Relaxed structures: Ba2Ca2SbBiS

In Ba2Ca2SbBiS, one S atom in 5 was replaced by N or Se. All runs used one cell of 35 atoms, in which the atoms and the lattice relaxed.

Ba2Ca2SbBiS (I4mm), relaxed in r2SCAN:
{"group": "I4mm", "cell": {"a": 5.268, "c": 18.166}, "sites": [["Ba", "2a", 0, 0, 0.653], ["Ba", "2a", 0, 0, 0.9998], ["Bi", "2a", 0, 0, 0.1996], ["Ca", "4b", 0, 0.5, 0.3286], ["S", "2a", 0, 0, 0.8268], ["Sb", "2a", 0, 0, 0.4529]]}

Ba2Ca2SbBiS (I4mm), relaxed in HISS:
{"group": "I4mm", "cell": {"a": 5.263, "c": 18.126}, "sites": [["Ba", "2a", 0, 0, 0.6531], ["Ba", "2a", 0, 0, 0.9997], ["Bi", "2a", 0, 0, 0.1992], ["Ca", "4b", 0, 0.5, 0.3285], ["S", "2a", 0, 0, 0.8268], ["Sb", "2a", 0, 0, 0.4533]]}

N substituting for S in Ba2Ca2SbBiS (I4mm), 1 in 5, relaxed in r2SCAN:
{"group": "I4", "cell": {"a": 11.602, "c": 18.203}, "sites": [["Ba", "2a", 0, 0, 0.1346], ["Ba", "2a", 0, 0, 0.8113], ["Ba", "8c", 0.1009, 0.2995, 0.6464], ["Ba", "8c", 0.102, 0.2988, 0.3015], ["Bi", "2a", 0, 0, 0.6021], ["Bi", "8c", 0.0999, 0.3015, 0.1016], ["Ca", "4b", 0, 0.5, 0.47], ["Ca", "8c", 0.0911, 0.8185, 0.9709], ["Ca", "8c", 0.0974, 0.7966, 0.4708], ["N", "2a", 0, 0, 0.9714], ["S", "8c", 0.1088, 0.3024, 0.4743], ["Sb", "2a", 0, 0, 0.3468], ["Sb", "8c", 0.1, 0.3019, 0.8465]]}

N substituting for S in Ba2Ca2SbBiS (I4mm), 1 in 5, relaxed in PBEsol:
{"group": "I4", "cell": {"a": 11.455, "c": 17.935}, "sites": [["Ba", "2a", 0, 0, 0.1344], ["Ba", "2a", 0, 0, 0.8116], ["Ba", "8c", 0.1008, 0.2994, 0.6463], ["Ba", "8c", 0.1018, 0.2988, 0.3017], ["Bi", "2a", 0, 0, 0.6018], ["Bi", "8c", 0.0999, 0.3017, 0.1013], ["Ca", "4b", 0, 0.5, 0.4701], ["Ca", "8c", 0.0914, 0.8182, 0.9709], ["Ca", "8c", 0.097, 0.7967, 0.4708], ["N", "2a", 0, 0, 0.9712], ["S", "8c", 0.1092, 0.3024, 0.4744], ["Sb", "2a", 0, 0, 0.3468], ["Sb", "8c", 0.1, 0.3021, 0.8467]]}

Se substituting for S in Ba2Ca2SbBiS (I4mm), 1 in 5, relaxed in r2SCAN:
{"group": "I4", "cell": {"a": 11.83, "c": 18.187}, "sites": [["Ba", "2a", 0, 0, 0.1496], ["Ba", "2a", 0, 0, 0.7981], ["Ba", "8c", 0.0991, 0.3005, 0.3001], ["Ba", "8c", 0.0998, 0.3001, 0.6471], ["Bi", "2a", 0, 0, 0.5999], ["Bi", "8c", 0.1004, 0.3006, 0.1005], ["Ca", "4b", 0, 0.5, 0.4717], ["Ca", "8c", 0.1007, 0.8009, 0.4714], ["Ca", "8c", 0.1019, 0.7959, 0.9711], ["S", "8c", 0.0977, 0.2994, 0.4732], ["Sb", "2a", 0, 0, 0.3477], ["Sb", "8c", 0.1005, 0.3007, 0.847], ["Se", "2a", 0, 0, 0.9738]]}

Se substituting for S in Ba2Ca2SbBiS (I4mm), 1 in 5, relaxed in PBEsol:
{"group": "I4", "cell": {"a": 11.684, "c": 17.922}, "sites": [["Ba", "2a", 0, 0, 0.1497], ["Ba", "2a", 0, 0, 0.7983], ["Ba", "8c", 0.0991, 0.3005, 0.3004], ["Ba", "8c", 0.0998, 0.3001, 0.6469], ["Bi", "2a", 0, 0, 0.5996], ["Bi", "8c", 0.1004, 0.3005, 0.1002], ["Ca", "4b", 0, 0.5, 0.4715], ["Ca", "8c", 0.1009, 0.8009, 0.4713], ["Ca", "8c", 0.1018, 0.7957, 0.971], ["S", "8c", 0.0975, 0.2994, 0.4733], ["Sb", "2a", 0, 0, 0.348], ["Sb", "8c", 0.1004, 0.3006, 0.8473], ["Se", "2a", 0, 0, 0.9741]]}

Se substituting for S in Ba2Ca2SbBiS (I4mm), 1 in 5, relaxed in HSE06:
{"group": "I4", "cell": {"a": 11.824, "c": 18.15}, "sites": [["Ba", "2a", 0, 0, 0.1982], ["Ba", "2a", 0, 0, 0.5495], ["Ba", "8c", 0.0991, 0.3005, 0.7001], ["Ba", "8c", 0.0997, 0.3001, 0.047], ["Bi", "2a", 0, 0, 0.9999], ["Bi", "8c", 0.1004, 0.3006, 0.5006], ["Ca", "4b", 0, 0.5, 0.3717], ["Ca", "8c", 0.1007, 0.8009, 0.8714], ["Ca", "8c", 0.1019, 0.7957, 0.3712], ["S", "8c", 0.0977, 0.2994, 0.8731], ["Sb", "2a", 0, 0, 0.7476], ["Sb", "8c", 0.1005, 0.3007, 0.247], ["Se", "2a", 0, 0, 0.3738]]}

Se substituting for S in Ba2Ca2SbBiS (I4mm), 1 in 5, relaxed in HISS:
{"group": "I4", "cell": {"a": 11.82, "c": 18.144}, "sites": [["Ba", "2a", 0, 0, 0.1495], ["Ba", "2a", 0, 0, 0.7981], ["Ba", "8c", 0.099, 0.3004, 0.3001], ["Ba", "8c", 0.0997, 0.3001, 0.647], ["Bi", "2a", 0, 0, 0.6003], ["Bi", "8c", 0.1004, 0.3006, 0.1009], ["Ca", "4b", 0, 0.5, 0.4717], ["Ca", "8c", 0.1007, 0.8009, 0.4714], ["Ca", "8c", 0.1019, 0.7958, 0.9712], ["S", "8c", 0.0977, 0.2994, 0.4731], ["Sb", "2a", 0, 0, 0.3473], ["Sb", "8c", 0.1005, 0.3007, 0.8466], ["Se", "2a", 0, 0, 0.9737]]}
